Relaxed structures: PbTiO3

Hydrostatic pressure was applied to PbTiO3. The atoms and the lattice relaxed at each pressure.

PbTiO3 (P4mm), at 2.5 GPa, relaxed in PBEsol (VASP):
{"group": "P4mm", "cell": {"a": 3.881, "c": 4.042}, "sites": [["O", "1b", 0.5, 0.5, 0.0144], ["O", "2c", 0, 0.5, 0.5029], ["Pb", "1a", 0, 0, 0.1001], ["Ti", "1b", 0.5, 0.5, 0.5699]]}

PbTiO3 (P4mm), at 7.5 GPa, relaxed in PBEsol (VASP):
{"group": "P4mm", "cell": {"a": 3.861, "c": 3.936}, "sites": [["O", "1b", 0.5, 0.5, 0.0246], ["O", "2c", 0, 0.5, 0.5107], ["Pb", "1a", 0, 0, 0.0822], ["Ti", "1b", 0.5, 0.5, 0.5621]]}
